Relaxed structures: Co2PtPdSi2

A uniaxial stress strained Co2PtPdSi2 along [110]. Positive strain is tensile. The atoms and the rest of the lattice relaxed, so that the only stress is the imposed one.

Co2PtPdSi2 (P4mm), relaxed in vdW-DF-cx (VASP):
{"group": "P4mm", "cell": {"a": 3.539, "c": 5.992}, "sites": [["Co", "2c", 0, 0.5, 0.0001], ["Pd", "1a", 0, 0, 0.3684], ["Pt", "1b", 0.5, 0.5, 0.6344], ["Si", "1a", 0, 0, 0.765], ["Si", "1b", 0.5, 0.5, 0.2353]]}

Co2PtPdSi2 (P4mm), relaxed in vdW-DF3-opt1 (Quantum ESPRESSO):
{"group": "P4mm", "cell": {"a": 3.548, "c": 5.974}, "sites": [["Co", "2c", 0, 0.5, 0.9999], ["Pd", "1a", 0, 0, 0.369], ["Pt", "1b", 0.5, 0.5, 0.634], ["Si", "1a", 0, 0, 0.7665], ["Si", "1b", 0.5, 0.5, 0.234]]}

Co2PtPdSi2 (P4mm), relaxed in HSE06 (our DFT code):
{"group": "P4mm", "cell": {"a": 3.539, "c": 5.927}, "sites": [["Co", "2c", 0, 0.5, 0.9992], ["Pd", "1a", 0, 0, 0.3718], ["Pt", "1b", 0.5, 0.5, 0.6329], ["Si", "1a", 0, 0, 0.7708], ["Si", "1b", 0.5, 0.5, 0.2295]]}

Co2PtPdSi2 (P4mm), +0.75% uniaxial strain along [110], relaxed in r2SCAN (our DFT code):
{"group": "Cmm2", "cell": {"a": 5.029, "b": 5.07, "c": 5.921}, "sites": [["Co", "4c", 0.25, 0.25, 0.9996], ["Pd", "2a", 0, 0, 0.3687], ["Pt", "2b", 0, 0.5, 0.635], ["Si", "2a", 0, 0, 0.7678], ["Si", "2b", 0, 0.5, 0.2326]]}

Co2PtPdSi2 (P4mm), +0.75% uniaxial strain along [110], relaxed in PBEsol (our DFT code):
{"group": "Cmm2", "cell": {"a": 4.989, "b": 5.03, "c": 5.948}, "sites": [["Co", "4c", 0.25, 0.25, 0.9998], ["Pd", "2a", 0, 0, 0.3681], ["Pt", "2b", 0, 0.5, 0.6352], ["Si", "2a", 0, 0, 0.7653], ["Si", "2b", 0, 0.5, 0.2351]]}

Co2PtPdSi2 (P4mm), +0.75% uniaxial strain along [110], relaxed in vdW-DF-cx (VASP):
{"group": "Cmm2", "cell": {"a": 5.002, "b": 5.042, "c": 5.97}, "sites": [["Co", "4c", 0.25, 0.25, 0], ["Pd", "2a", 0, 0, 0.368], ["Pt", "2b", 0, 0.5, 0.6349], ["Si", "2a", 0, 0, 0.7654], ["Si", "2b", 0, 0.5, 0.2349]]}

Co2PtPdSi2 (P4mm), +0.75% uniaxial strain along [110], relaxed in HSE06 (our DFT code):
{"group": "Cmm2", "cell": {"a": 5.001, "b": 5.044, "c": 5.908}, "sites": [["Co", "4c", 0.25, 0.25, 0.9991], ["Pd", "2a", 0, 0, 0.3716], ["Pt", "2b", 0, 0.5, 0.6331], ["Si", "2a", 0, 0, 0.7712], ["Si", "2b", 0, 0.5, 0.2292]]}

Co2PtPdSi2 (P4mm), +1.5% uniaxial strain along [110], relaxed in r2SCAN (our DFT code):
{"group": "Cmm2", "cell": {"a": 5.026, "b": 5.107, "c": 5.901}, "sites": [["Co", "4c", 0.25, 0.25, 0.9995], ["Pd", "2a", 0, 0, 0.3684], ["Pt", "2b", 0, 0.5, 0.6354], ["Si", "2a", 0, 0, 0.7682], ["Si", "2b", 0, 0.5, 0.2322]]}

Co2PtPdSi2 (P4mm), +1.5% uniaxial strain along [110], relaxed in PBEsol (our DFT code):
{"group": "Cmm2", "cell": {"a": 4.987, "b": 5.067, "c": 5.926}, "sites": [["Co", "4c", 0.25, 0.25, 0.9998], ["Pd", "2a", 0, 0, 0.3677], ["Pt", "2b", 0, 0.5, 0.6357], ["Si", "2a", 0, 0, 0.7657], ["Si", "2b", 0, 0.5, 0.2347]]}

Co2PtPdSi2 (P4mm), +1.5% uniaxial strain along [110], relaxed in vdW-DF-cx (VASP):
{"group": "Cmm2", "cell": {"a": 5.0, "b": 5.08, "c": 5.947}, "sites": [["Co", "4c", 0.25, 0.25, 0.9999], ["Pd", "2a", 0, 0, 0.3676], ["Pt", "2b", 0, 0.5, 0.6355], ["Si", "2a", 0, 0, 0.7658], ["Si", "2b", 0, 0.5, 0.2345]]}

Co2PtPdSi2 (P4mm), +1.5% uniaxial strain along [110], relaxed in HSE06 (our DFT code):
{"group": "Cmm2", "cell": {"a": 4.997, "b": 5.082, "c": 5.89}, "sites": [["Co", "4c", 0.25, 0.25, 0.9991], ["Pd", "2a", 0, 0, 0.3715], ["Pt", "2b", 0, 0.5, 0.6334], ["Si", "2a", 0, 0, 0.7715], ["Si", "2b", 0, 0.5, 0.2288]]}

Co2PtPdSi2 (P4mm), +2.25% uniaxial strain along [110], relaxed in r2SCAN (our DFT code):
{"group": "Cmm2", "cell": {"a": 5.022, "b": 5.145, "c": 5.882}, "sites": [["Co", "4c", 0.25, 0.25, 0.9995], ["Pd", "2a", 0, 0, 0.368], ["Pt", "2b", 0, 0.5, 0.6359], ["Si", "2a", 0, 0, 0.7686], ["Si", "2b", 0, 0.5, 0.2318]]}

Co2PtPdSi2 (P4mm), +2.25% uniaxial strain along [110], relaxed in PBEsol (our DFT code):
{"group": "Cmm2", "cell": {"a": 4.985, "b": 5.104, "c": 5.905}, "sites": [["Co", "4c", 0.25, 0.25, 0.9997], ["Pd", "2a", 0, 0, 0.3672], ["Pt", "2b", 0, 0.5, 0.6363], ["Si", "2a", 0, 0, 0.7661], ["Si", "2b", 0, 0.5, 0.2343]]}

Co2PtPdSi2 (P4mm), +2.25% uniaxial strain along [110], relaxed in vdW-DF-cx (VASP):
{"group": "Cmm2", "cell": {"a": 4.999, "b": 5.117, "c": 5.925}, "sites": [["Co", "4c", 0.25, 0.25, 0.9999], ["Pd", "2a", 0, 0, 0.3671], ["Pt", "2b", 0, 0.5, 0.636], ["Si", "2a", 0, 0, 0.7663], ["Si", "2b", 0, 0.5, 0.2341]]}

Co2PtPdSi2 (P4mm), +2.25% uniaxial strain along [110], relaxed in vdW-DF3-opt1 (Quantum ESPRESSO):
{"group": "Cmm2", "cell": {"a": 5.011, "b": 5.13, "c": 5.908}, "sites": [["Co", "4c", 0.25, 0.25, 0.9997], ["Pd", "2a", 0, 0, 0.3678], ["Pt", "2b", 0, 0.5, 0.6355], ["Si", "2a", 0, 0, 0.7679], ["Si", "2b", 0, 0.5, 0.2327]]}

Co2PtPdSi2 (P4mm), +2.25% uniaxial strain along [110], relaxed in HSE06 (our DFT code):
{"group": "Cmm2", "cell": {"a": 4.993, "b": 5.119, "c": 5.873}, "sites": [["Co", "4c", 0.25, 0.25, 0.999], ["Pd", "2a", 0, 0, 0.3712], ["Pt", "2b", 0, 0.5, 0.6337], ["Si", "2a", 0, 0, 0.7719], ["Si", "2b", 0, 0.5, 0.2285]]}

Co2PtPdSi2 (P4mm), +2.25% uniaxial strain along [110], other dimensions held, relaxed in r2SCAN (our DFT code):
{"group": "Cmm2", "cell": {"a": 5.032, "b": 5.145, "c": 5.943}, "sites": [["Co", "4c", 0.25, 0.25, 0.9994], ["Pd", "2a", 0, 0, 0.3691], ["Pt", "2b", 0, 0.5, 0.6349], ["Si", "2a", 0, 0, 0.7685], ["Si", "2b", 0, 0.5, 0.2319]]}

Co2PtPdSi2 (P4mm), +2.25% uniaxial strain along [110], other dimensions held, relaxed in PBEsol (our DFT code):
{"group": "Cmm2", "cell": {"a": 4.992, "b": 5.104, "c": 5.97}, "sites": [["Co", "4c", 0.25, 0.25, 0.9997], ["Pd", "2a", 0, 0, 0.3684], ["Pt", "2b", 0, 0.5, 0.6352], ["Si", "2a", 0, 0, 0.7659], ["Si", "2b", 0, 0.5, 0.2345]]}

Co2PtPdSi2 (P4mm), +2.25% uniaxial strain along [110], other dimensions held, relaxed in vdW-DF-cx (VASP):
{"group": "Cmm2", "cell": {"a": 5.005, "b": 5.117, "c": 5.993}, "sites": [["Co", "4c", 0.25, 0.25, 0.9999], ["Pd", "2a", 0, 0, 0.3683], ["Pt", "2b", 0, 0.5, 0.6349], ["Si", "2a", 0, 0, 0.766], ["Si", "2b", 0, 0.5, 0.2343]]}

Co2PtPdSi2 (P4mm), +2.25% uniaxial strain along [110], other dimensions held, relaxed in HSE06 (our DFT code):
{"group": "Cmm2", "cell": {"a": 5.006, "b": 5.119, "c": 5.924}, "sites": [["Co", "4c", 0.25, 0.25, 0.9989], ["Pd", "2a", 0, 0, 0.3721], ["Pt", "2b", 0, 0.5, 0.633], ["Si", "2a", 0, 0, 0.7719], ["Si", "2b", 0, 0.5, 0.2284]]}
